Relaxed structures: Ge11Si

In Ge11Si, one Ge atom in 33 (site 4 of 8) was replaced by P, As or Sn. All runs used one cell of 36 atoms, in which the atoms and the lattice relaxed.

P substituting for Ge (site 4 of 8) in Ge11Si (C2), 1 in 33, relaxed in r2SCAN:
36
Lattice="-5.6738 -0.0007 -5.6713 2.8207 8.4806 -5.6541 2.8156 -8.4769 -5.6511" pbc="T T T"
Ge -0.024 -2.805 -14.148
Ge -0.04 2.805 -14.131
Ge -1.427 -1.381 -12.738
Ge 1.369 1.387 -12.712
Ge -1.453 4.241 -12.734
Si -0.028 -0.016 -11.302
Ge -0.031 5.66 -11.318
Ge -1.438 -4.274 -9.892
Ge 1.386 -1.405 -9.909
Ge -1.417 1.39 -9.93
Ge 4.264 1.408 -9.93
Ge 1.41 4.262 -9.908
Ge -1.454 7.091 -9.928
Ge 2.787 -5.645 -8.452
Ge -0.02 -2.828 -8.47
Ge -2.847 -0.015 -8.513
Ge 2.81 0.021 -8.497
Ge -0.002 2.809 -8.508
Ge -0.02 8.473 -8.49
P 1.395 -4.224 -7.081
Ge -4.279 1.389 -7.054
Ge -1.418 4.24 -7.101
Ge -1.412 -1.383 -7.031
Ge 1.38 1.398 -7.048
Ge 1.42 7.092 -7.049
Ge 0.009 -5.638 -5.687
Ge 2.817 -2.839 -5.669
Si -5.669 -0.008 -5.672
Ge -2.83 2.818 -5.679
Ge -0.01 5.656 -5.667
Si -0.012 0.017 -5.645
Ge 2.804 2.822 -5.635
Ge 1.373 -1.405 -4.276
Ge -1.424 1.405 -4.253
Ge 1.392 4.261 -4.215
Ge -0.007 -2.81 -2.823

P substituting for Ge (site 4 of 8) in Ge11Si (C2), 1 in 33, relaxed in PBEsol:
36
Lattice="-5.6717 -0.0009 -5.6715 2.8232 8.4759 -5.6576 2.8179 -8.4723 -5.6548" pbc="T T T"
Ge -0.018 -2.802 -14.154
Ge -0.035 2.803 -14.135
Ge -1.422 -1.379 -12.745
Ge 1.375 1.383 -12.716
Ge -1.451 4.237 -12.738
Si -0.026 -0.018 -11.302
Ge -0.027 5.655 -11.323
Si -2.845 8.468 -11.331
Ge -1.433 -4.273 -9.895
Ge 1.392 -1.404 -9.913
Ge -1.413 1.391 -9.935
Ge 4.268 1.406 -9.937
Ge 1.412 4.259 -9.909
Ge -1.45 7.085 -9.933
Ge 2.791 -5.641 -8.457
Ge -0.015 -2.824 -8.472
Ge -2.841 -0.016 -8.521
Ge 2.81 0.025 -8.501
Ge 0.002 2.805 -8.513
Ge -0.015 8.468 -8.494
P 1.399 -4.228 -7.085
Ge -4.278 1.385 -7.055
Ge 1.382 1.398 -7.05
Ge -1.413 4.237 -7.107
Ge 1.423 7.088 -7.053
Ge -1.411 -1.381 -7.029
Ge 0.011 -5.632 -5.689
Ge 2.819 -2.837 -5.674
Ge -2.826 2.818 -5.684
Ge -0.008 5.653 -5.67
Si -0.007 0.021 -5.648
Ge 2.804 2.82 -5.637
Ge 1.374 -1.404 -4.28
Ge -1.422 1.404 -4.254
Ge 1.395 4.26 -4.217
Ge -0.006 -2.807 -2.823

As substituting for Ge (site 4 of 8) in Ge11Si (C2), 1 in 33, relaxed in r2SCAN:
36
Lattice="-5.685 -0.0003 -5.6863 2.8294 8.5041 -5.6727 2.8276 -8.5029 -5.6718" pbc="T T T"
Ge -0.017 -2.817 -14.192
Ge -0.034 2.818 -14.179
Ge -1.413 -1.383 -12.772
Ge 1.374 1.387 -12.761
Ge -1.448 4.253 -12.778
Ge -0.025 5.673 -11.355
Ge -2.82 -2.805 -11.331
Si -0.022 -0.005 -11.345
Ge 2.798 2.807 -11.329
Ge 1.396 -1.393 -9.958
Ge -1.415 1.398 -9.961
Ge -1.453 7.107 -9.958
Ge -1.435 -4.285 -9.924
Ge 4.276 1.392 -9.948
Ge 1.401 4.269 -9.921
Ge -0.051 -2.792 -8.542
Ge -2.849 -0.003 -8.531
Ge 2.817 0.011 -8.511
Ge -0.009 2.815 -8.523
Ge -0.014 8.495 -8.516
As 1.406 -4.246 -7.106
Ge -1.422 -1.384 -7.059
Ge -4.282 1.388 -7.068
Ge 1.388 1.404 -7.071
Ge -1.422 4.253 -7.119
Ge 1.426 7.107 -7.073
Si -0.004 0.009 -5.676
Ge -2.835 2.831 -5.693
Ge 2.823 2.828 -5.665
Ge -0.01 5.671 -5.684
Si 2.83 8.496 -5.674
Ge 1.38 -1.394 -4.274
Ge -1.423 1.392 -4.282
Ge 1.414 4.27 -4.246
Ge 0.019 2.794 -2.859
Ge -0.004 -2.819 -2.832

As substituting for Ge (site 4 of 8) in Ge11Si (C2), 1 in 33, relaxed in PBEsol:
36
Lattice="-5.6836 -0.0005 -5.6852 2.8277 8.5002 -5.6703 2.8263 -8.4998 -5.6705" pbc="T T T"
Ge -0.017 -2.816 -14.188
Ge -0.037 2.814 -14.173
Ge -1.413 -1.38 -12.77
Ge 1.372 1.383 -12.755
Ge -1.451 4.25 -12.773
Ge -0.027 5.669 -11.351
Ge -2.821 -2.803 -11.329
Si -0.023 -0.007 -11.34
Ge 2.796 2.806 -11.326
Ge 1.396 -1.393 -9.955
Ge -1.415 1.396 -9.96
Ge -1.454 7.104 -9.956
Ge -1.435 -4.286 -9.921
Ge 4.275 1.391 -9.947
Ge 1.399 4.268 -9.917
Ge -0.051 -2.789 -8.538
Ge -2.848 -0.004 -8.531
Ge 2.815 0.013 -8.51
Ge -0.008 2.811 -8.522
Ge -0.015 8.491 -8.512
As 1.406 -4.245 -7.105
Ge -1.422 -1.382 -7.054
Ge -4.28 1.385 -7.065
Ge 1.386 1.402 -7.068
Ge -1.42 4.25 -7.12
Ge 1.425 7.104 -7.069
Si -0.005 0.011 -5.673
Ge -2.833 2.83 -5.693
Ge 2.82 2.826 -5.662
Ge -0.01 5.667 -5.683
Si 2.828 8.49 -5.671
Ge 1.377 -1.393 -4.274
Ge -1.423 1.391 -4.281
Ge 1.413 4.269 -4.244
Ge 0.019 2.792 -2.857
Ge -0.005 -2.818 -2.831

Sn substituting for Ge (site 4 of 8) in Ge11Si (C2), 1 in 33, relaxed in r2SCAN:
36
Lattice="-5.6779 0.0003 -5.6807 2.8355 8.5068 -5.6778 2.8364 -8.5071 -5.6778" pbc="T T T"
Ge -0.007 -2.823 -14.195
Ge 1.382 1.392 -12.765
Ge -1.415 4.254 -12.797
Ge -1.392 -1.391 -12.746
Ge -0.009 -5.665 -11.35
Ge 2.833 -2.834 -11.357
Si -0.003 0.016 -11.375
Si 5.669 -0.001 -11.354
Ge -2.825 2.834 -11.376
Ge -2.789 -2.764 -11.292
Ge 2.763 2.761 -11.279
Ge 1.4 -1.371 -9.984
Ge -1.404 1.398 -9.959
Ge -1.441 7.108 -9.959
Ge -1.422 -4.244 -9.928
Ge 4.269 1.371 -9.931
Ge 1.391 4.249 -9.901
Ge -0.056 -2.751 -8.586
Ge -2.837 -5.676 -8.527
Ge -2.842 0.018 -8.5
Ge 2.834 -0.014 -8.499
Ge -0.02 2.822 -8.5
Sn 1.417 -4.26 -7.11
Ge -1.415 -1.392 -7.09
Ge -4.266 1.391 -7.069
Ge 1.398 1.396 -7.076
Ge -1.431 4.253 -7.099
Ge 1.434 7.106 -7.077
Ge -2.838 -2.834 -5.682
Si -0.001 -0.015 -5.696
Ge 1.4 -1.372 -4.254
Ge -1.402 1.37 -4.309
Ge 1.442 4.248 -4.274
Ge 0.07 2.747 -2.918
Ge 0.001 -2.821 -2.84
Ge -2.836 0.001 -2.84

Sn substituting for Ge (site 4 of 8) in Ge11Si (C2), 1 in 33, relaxed in PBEsol:
36
Lattice="-5.6724 -0.0045 -5.6799 2.8405 8.5046 -5.6775 2.8291 -8.5021 -5.6795" pbc="T T T"
Ge -0.006 -2.821 -14.196
Ge 1.384 1.389 -12.764
Ge -1.407 4.249 -12.796
Ge -1.389 -1.394 -12.744
Ge -0.011 -5.663 -11.352
Ge 2.831 -2.832 -11.359
Si -0.001 0.016 -11.377
Si 5.666 0.001 -11.357
Ge -2.818 2.831 -11.377
Ge -2.789 -2.765 -11.294
Ge 2.764 2.761 -11.28
Ge 1.401 -1.369 -9.986
Ge -1.399 1.394 -9.959
Ge -1.432 7.103 -9.958
Ge -1.423 -4.246 -9.927
Ge 4.27 1.37 -9.932
Ge 1.394 4.248 -9.899
Ge -0.057 -2.747 -8.59
Ge -2.838 -5.678 -8.529
Ge -2.838 0.017 -8.5
Ge 2.833 -0.012 -8.5
Ge -0.017 2.819 -8.501
Sn 1.414 -4.26 -7.112
Ge -1.413 -1.394 -7.086
Ge -4.261 1.386 -7.064
Ge 1.399 1.395 -7.073
Ge -1.425 4.249 -7.098
Ge 1.44 7.103 -7.074
Ge -2.837 -2.836 -5.683
Si 0.001 -0.016 -5.698
Ge 1.398 -1.369 -4.253
Ge -1.4 1.365 -4.31
Ge 1.446 4.247 -4.273
Ge 0.073 2.743 -2.922
Ge -0.001 -2.818 -2.841
Ge -2.834 -0.001 -2.84
